Relaxed structures: Ni2InGa2

The outermost plane of Ga on both faces of a (10-10) film of Ni2InGa2 was replaced by Al, Zn or Pb. The film has 15 atoms in its cell. They relaxed, at the in-plane lattice that an earlier step gave it.

A (10-10) film of Ni2InGa2, about 11 Å thick (on the ordered crystal's own axes), relaxed in PBEsol (our DFT code):
15
Lattice="4.2311 0 0 0 4.8272 0 0 0 22.7714" pbc="T T F"
Ga 0 3.091 6.578
Ni 0 0.767 6.677
In 2.116 4.821 7.567
Ga 0 1.729 8.985
Ni 0 4.123 8.956
Ni 2.116 0.703 10.114
Ga 2.116 3.096 10.117
In 0 0 11.386
Ga 2.116 1.731 12.654
Ni 2.116 4.124 12.658
Ni 0 0.704 13.815
Ga 0 3.099 13.787
In 2.116 0.006 15.204
Ni 0 4.06 16.094
Ga 0 1.736 16.194

A (10-10) film of Ni2InGa2, about 11 Å thick (on the ordered crystal's own axes), relaxed in r2SCAN (our DFT code):
15
Lattice="4.2311 0 0 0 4.8272 0 0 0 22.7714" pbc="T T F"
Ni 0 0.762 6.642
Ga 0 3.088 6.567
In 2.116 0.003 7.549
Ni 0 4.12 8.946
Ga 0 1.727 8.966
Ni 2.116 0.706 10.105
Ga 2.116 3.098 10.106
In 0 0 11.386
Ga 2.116 1.729 12.665
Ni 2.116 4.121 12.666
Ni 0 0.707 13.826
Ga 0 3.1 13.805
In 2.116 4.824 15.222
Ni 0 4.065 16.13
Ga 0 1.739 16.204

A (10-10) film of Ni2InGa2, about 11 Å thick (on the ordered crystal's own axes), relaxed in LDA (CP2K):
15
Lattice="4.2311 0 0 0 4.8272 0 0 0 22.7714" pbc="T T F"
Ga 0 3.087 6.664
Ni 0 0.781 6.785
In 2.116 4.801 7.612
Ga 0 1.735 9.043
Ni 0 4.124 8.986
Ni 2.116 0.712 10.14
Ga 2.116 3.1 10.137
In 0 0 11.386
Ga 2.116 1.728 12.634
Ni 2.116 4.116 12.631
Ga 0 3.093 13.728
Ni 0 0.704 13.786
In 2.116 0.026 15.159
Ni 0 4.046 15.986
Ga 0 1.741 16.107

A (10-10) film of Ni2InGa2, about 11 Å thick (on the ordered crystal's own axes), with Al for the outermost Ga, relaxed in PBEsol (our DFT code):
15
Lattice="4.2311 0 0 0 4.8272 0 0 0 22.6139" pbc="T T F"
Ni 0 0.785 6.585
Al 0 3.113 6.58
In 2.116 0.06 7.485
Ga 0 1.732 8.923
Ni 0 4.126 8.863
Ni 2.116 0.709 10.041
Ga 2.116 3.105 10.034
In 0 0 11.307
Ga 2.116 1.722 12.58
Ni 2.116 4.118 12.573
Ga 0 3.096 13.691
Ni 0 0.701 13.751
In 2.116 4.767 15.129
Al 0 1.714 16.034
Ni 0 4.042 16.029

A (10-10) film of Ni2InGa2, about 11 Å thick (on the ordered crystal's own axes), with Al for the outermost Ga, relaxed in r2SCAN (our DFT code):
15
Lattice="4.2311 0 0 0 4.8272 0 0 0 22.6139" pbc="T T F"
Ni 0 0.78 6.551
Al 0 3.107 6.574
In 2.116 0.062 7.465
Ga 0 1.727 8.903
Ni 0 4.12 8.854
Ni 2.116 0.71 10.03
Ga 2.116 3.104 10.024
In 0 0 11.307
Ga 2.116 1.723 12.59
Ni 2.116 4.117 12.584
Ga 0 3.101 13.711
Ni 0 0.707 13.76
In 2.116 4.766 15.149
Al 0 1.72 16.04
Ni 0 4.047 16.063

A (10-10) film of Ni2InGa2, about 11 Å thick (on the ordered crystal's own axes), with Al for the outermost Ga, relaxed in LDA (CP2K):
15
Lattice="4.2311 0 0 0 4.8272 0 0 0 22.6139" pbc="T T F"
Ni 0 0.791 6.707
Al 0 3.103 6.655
In 2.116 0.02 7.528
Ni 0 4.12 8.901
Ga 0 1.733 8.972
Ni 2.116 0.714 10.063
Ga 2.116 3.104 10.057
In 0 0 11.307
Ga 2.116 1.723 12.557
Ni 2.116 4.113 12.551
Ga 0 3.094 13.641
Ni 0 0.707 13.713
In 2.116 4.808 15.086
Ni 0 4.037 15.907
Al 0 1.725 15.959

A (10-10) film of Ni2InGa2, about 11 Å thick (on the ordered crystal's own axes), with Zn for the outermost Ga, relaxed in PBEsol (our DFT code):
15
Lattice="4.2311 0 0 0 4.8272 0 0 0 22.6139" pbc="T T F"
Ni 0 0.797 6.639
Zn 0 3.13 6.596
In 2.116 4.798 7.467
Ga 0 1.726 8.909
Ni 0 4.119 8.893
Ni 2.116 0.697 10.017
Ga 2.116 3.09 10.056
In 0 0 11.307
Ga 2.116 1.738 12.558
Ni 2.116 4.13 12.597
Ni 0 0.708 13.721
Ga 0 3.101 13.705
In 2.116 0.03 15.147
Zn 0 1.697 16.018
Ni 0 4.03 15.975

A (10-10) film of Ni2InGa2, about 11 Å thick (on the ordered crystal's own axes), with Zn for the outermost Ga, relaxed in r2SCAN (our DFT code):
15
Lattice="4.2311 0 0 0 4.8272 0 0 0 22.6139" pbc="T T F"
Ni 0 0.797 6.598
Zn 0 3.13 6.575
In 2.116 4.811 7.447
Ga 0 1.723 8.889
Ni 0 4.117 8.881
Ni 2.116 0.699 10.008
Ga 2.116 3.089 10.043
In 0 0 11.307
Ga 2.116 1.738 12.571
Ni 2.116 4.128 12.606
Ni 0 0.711 13.733
Ga 0 3.104 13.725
In 2.116 0.016 15.167
Zn 0 1.697 16.039
Ni 0 4.03 16.016

A (10-10) film of Ni2InGa2, about 11 Å thick (on the ordered crystal's own axes), with Zn for the outermost Ga, relaxed in LDA (CP2K):
15
Lattice="4.2311 0 0 0 4.8272 0 0 0 22.6139" pbc="T T F"
Ni 0 0.808 6.749
Zn 0 3.124 6.68
In 2.116 4.777 7.506
Ni 0 4.12 8.923
Ga 0 1.732 8.968
Ni 2.116 0.703 10.043
Ga 2.116 3.092 10.074
In 0 0 11.307
Ga 2.116 1.735 12.54
Ni 2.116 4.124 12.571
Ga 0 3.095 13.646
Ni 0 0.707 13.691
In 2.116 0.05 15.108
Zn 0 1.703 15.934
Ni 0 4.019 15.865

A (10-10) film of Ni2InGa2, about 11 Å thick (on the ordered crystal's own axes), with Pb for the outermost Ga, relaxed in PBEsol (our DFT code):
15
Lattice="4.2311 0 0 0 4.8272 0 0 0 22.6139" pbc="T T F"
Pb 0 3.006 5.927
Ni 0 0.634 6.595
In 2.116 4.679 7.544
Ga 0 1.711 8.808
Ni 0 4.083 8.912
Ni 2.116 0.679 10.034
Ga 2.116 3.064 10.087
In 0 0 11.307
Ga 2.116 1.764 12.527
Ni 2.116 4.148 12.579
Ni 0 0.744 13.702
Ga 0 3.116 13.806
In 2.116 0.148 15.07
Ni 0 4.194 16.019
Pb 0 1.822 16.687

A (10-10) film of Ni2InGa2, about 11 Å thick (on the ordered crystal's own axes), with Pb for the outermost Ga, relaxed in r2SCAN (our DFT code):
15
Lattice="4.2311 0 0 0 4.8272 0 0 0 22.6139" pbc="T T F"
Pb 0 3.01 5.869
Ni 0 0.636 6.561
In 2.116 4.685 7.528
Ga 0 1.712 8.787
Ni 0 4.081 8.902
Ni 2.116 0.682 10.026
Ga 2.116 3.064 10.08
In 0 0 11.307
Ga 2.116 1.764 12.534
Ni 2.116 4.145 12.587
Ni 0 0.746 13.712
Ga 0 3.116 13.827
In 2.116 0.142 15.086
Ni 0 4.191 16.053
Pb 0 1.817 16.745

A (10-10) film of Ni2InGa2, about 11 Å thick (on the ordered crystal's own axes), with Pb for the outermost Ga, relaxed in LDA (CP2K):
15
Lattice="4.2311 0 0 0 4.8272 0 0 0 22.6139" pbc="T T F"
Pb 0 3.016 6.068
Ni 0 0.654 6.707
In 2.116 4.677 7.587
Ga 0 1.717 8.874
Ni 0 4.081 8.942
Ni 2.116 0.687 10.058
Ga 2.116 3.067 10.1
In 0 0 11.307
Ga 2.116 1.76 12.514
Ni 2.116 4.14 12.555
Ni 0 0.747 13.671
Ga 0 3.11 13.74
In 2.116 0.15 15.027
Ni 0 4.173 15.907
Pb 0 1.811 16.546
